Relaxed structures: ZnS

The amount of Sn in ZnS was varied, by putting it in place of one S atom (site 8 of 8) in cells of 48 and 16 atoms. In each cell the atoms and the lattice relaxed.

ZnS (P3m1), relaxed in SG4 (VASP):
{"group": "P3m1", "cell": {"a": 3.785, "c": 24.775}, "sites": [["S", "1a", 0, 0, 0.4061], ["S", "1a", 0, 0, 0.6562], ["S", "1a", 0, 0, 0.9065], ["S", "1b", "1/3", "2/3", 0.1562], ["S", "1b", "1/3", "2/3", 0.531], ["S", "1b", "1/3", "2/3", 0.7813], ["S", "1c", "2/3", "1/3", 0.0313], ["S", "1c", "2/3", "1/3", 0.2813], ["Zn", "1a", 0, 0, 0.0001], ["Zn", "1a", 0, 0, 0.4997], ["Zn", "1a", 0, 0, 0.7499], ["Zn", "1b", "1/3", "2/3", 0.2499], ["Zn", "1b", "1/3", "2/3", 0.6247], ["Zn", "1b", "1/3", "2/3", 0.8751], ["Zn", "1c", "2/3", "1/3", 0.1249], ["Zn", "1c", "2/3", "1/3", 0.3749]]}

Sn substituting for S (site 8 of 8) in ZnS (P3m1), 4.17% Sn, spin-polarized, relaxed in r2SCAN (our DFT code):
{"group": "P31m", "cell": {"a": 6.613, "c": 25.291}, "sites": [["S", "1a", 0, 0, 0.2839], ["S", "2b", "1/3", "2/3", 0.0321], ["S", "2b", "1/3", "2/3", 0.2861], ["S", "3c", 0, 0.3323, 0.4083], ["S", "3c", 0, 0.3335, 0.6545], ["S", "3c", 0, 0.3382, 0.901], ["S", "3c", 0, 0.6589, 0.1621], ["S", "3c", 0, 0.6663, 0.5312], ["S", "3c", 0, 0.6676, 0.7777], ["Sn", "1a", 0, 0, 0.0358], ["Zn", "1a", 0, 0, 0.1348], ["Zn", "1a", 0, 0, 0.3763], ["Zn", "2b", "1/3", "2/3", 0.1288], ["Zn", "2b", "1/3", "2/3", 0.378], ["Zn", "3c", 0, 0.3327, 0.5003], ["Zn", "3c", 0, 0.3338, 0.7467], ["Zn", "3c", 0, 0.3622, 0.9926], ["Zn", "3c", 0, 0.6625, 0.2544], ["Zn", "3c", 0, 0.6667, 0.6234], ["Zn", "3c", 0, 0.6694, 0.87]]}

Sn substituting for S (site 8 of 8) in ZnS (P3m1), 4.17% Sn, spin-polarized, relaxed in PBEsol (our DFT code) (doubtful):
{"group": "P31m", "cell": {"a": 6.562, "c": 25.177}, "sites": [["S", "1a", 0, 0, 0.2837], ["S", "2b", "1/3", "2/3", 0.0315], ["S", "2b", "1/3", "2/3", 0.2864], ["S", "3c", 0, 0.332, 0.4084], ["S", "3c", 0, 0.3334, 0.6544], ["S", "3c", 0, 0.3376, 0.9008], ["S", "3c", 0, 0.6576, 0.1623], ["S", "3c", 0, 0.6662, 0.5312], ["S", "3c", 0, 0.6675, 0.7776], ["Sn", "1a", 0, 0, 0.0384], ["Zn", "1a", 0, 0, 0.1373], ["Zn", "1a", 0, 0, 0.376], ["Zn", "2b", "1/3", "2/3", 0.1279], ["Zn", "2b", "1/3", "2/3", 0.3782], ["Zn", "3c", 0, 0.3326, 0.5003], ["Zn", "3c", 0, 0.3338, 0.7465], ["Zn", "3c", 0, 0.3536, 0.9924], ["Zn", "3c", 0, 0.6617, 0.2545], ["Zn", "3c", 0, 0.6666, 0.6233], ["Zn", "3c", 0, 0.6694, 0.8697]]}

Sn substituting for S (site 8 of 8) in ZnS (P3m1), 4.17% Sn, spin-polarized, relaxed in r2SCAN+rVV10 (our DFT code):
{"group": "P31m", "cell": {"a": 6.585, "c": 25.202}, "sites": [["S", "1a", 0, 0, 0.2838], ["S", "2b", "1/3", "2/3", 0.0323], ["S", "2b", "1/3", "2/3", 0.2861], ["S", "3c", 0, 0.3322, 0.4082], ["S", "3c", 0, 0.3335, 0.6545], ["S", "3c", 0, 0.3383, 0.9011], ["S", "3c", 0, 0.6588, 0.1621], ["S", "3c", 0, 0.6663, 0.5312], ["S", "3c", 0, 0.6677, 0.7778], ["Sn", "1a", 0, 0, 0.0359], ["Zn", "1a", 0, 0, 0.135], ["Zn", "1a", 0, 0, 0.3761], ["Zn", "2b", "1/3", "2/3", 0.1285], ["Zn", "2b", "1/3", "2/3", 0.378], ["Zn", "3c", 0, 0.3327, 0.5003], ["Zn", "3c", 0, 0.3339, 0.7467], ["Zn", "3c", 0, 0.362, 0.9927], ["Zn", "3c", 0, 0.6623, 0.2543], ["Zn", "3c", 0, 0.6667, 0.6234], ["Zn", "3c", 0, 0.6696, 0.87]]}

Sn substituting for S (site 8 of 8) in ZnS (P3m1), 12.5% Sn, relaxed in r2SCAN (our DFT code):
16
Lattice="1.8945 -3.2814 0 -3.7891 0 0 0 0 -26.1943" pbc="T T T"
Zn 0 0 -25.623
S 0 0 -23.326
Zn -1.895 -1.094 -22.517
S -1.895 -1.094 -20.192
Zn 0 0 -19.383
S 0 0 -17.06
Zn -1.895 -1.094 -16.251
S -1.895 -1.094 -13.927
Zn 0 0 -13.123
S 0 0 -10.803
Zn 0 -2.188 -10
S 0 -2.188 -7.679
Zn -1.895 -1.094 -6.874
S -1.895 -1.094 -4.548
Zn 0 -2.188 -3.716
Sn 0 -2.188 -1.058

Sn substituting for S (site 8 of 8) in ZnS (P3m1), 12.5% Sn, relaxed in PBEsol (our DFT code):
16
Lattice="1.8809 -3.2578 0 -3.7618 0 0 0 0 -26.0652" pbc="T T T"
Zn 0 0 -25.492
S 0 0 -23.206
Zn -1.881 -1.086 -22.402
S -1.881 -1.086 -20.088
Zn 0 0 -19.284
S 0 0 -16.974
Zn -1.881 -1.086 -16.169
S -1.881 -1.086 -13.858
Zn 0 0 -13.057
S 0 0 -10.75
Zn 0 -2.172 -9.951
S 0 -2.172 -7.643
Zn -1.881 -1.086 -6.841
S -1.881 -1.086 -4.528
Zn 0 -2.172 -3.705
Sn 0 -2.172 -1.065

Sn substituting for S (site 8 of 8) in ZnS (P3m1), 12.5% Sn, relaxed in SG4 (VASP):
16
Lattice="1.8787 -3.2539 0 -3.7573 0 0 0 0 -26.0932" pbc="T T T"
Zn 0 0 -25.511
S 0 0 -23.225
Zn -1.879 -1.085 -22.419
S -1.879 -1.085 -20.107
Zn 0 0 -19.301
S 0 0 -16.991
Zn -1.879 -1.085 -16.185
S -1.879 -1.085 -13.875
Zn 0 0 -13.072
S 0 0 -10.765
Zn 0 -2.169 -9.963
S 0 -2.169 -7.656
Zn -1.879 -1.085 -6.85
S -1.879 -1.085 -4.539
Zn 0 -2.169 -3.713
Sn 0 -2.169 -1.073

Sn substituting for S (site 8 of 8) in ZnS (P3m1), 12.5% Sn, relaxed in r2SCAN+rVV10 (our DFT code):
16
Lattice="1.8856 -3.2659 0 -3.7711 0 0 0 0 -26.1151" pbc="T T T"
Zn 0 0 -25.545
S 0 0 -23.258
Zn -1.886 -1.089 -22.449
S -1.886 -1.089 -20.133
Zn 0 0 -19.323
S 0 0 -17.01
Zn -1.886 -1.089 -16.2
S -1.886 -1.089 -13.886
Zn 0 0 -13.082
S 0 0 -10.771
Zn 0 -2.177 -9.969
S 0 -2.177 -7.657
Zn -1.886 -1.089 -6.851
S -1.886 -1.089 -4.534
Zn 0 -2.177 -3.702
Sn 0 -2.177 -1.057
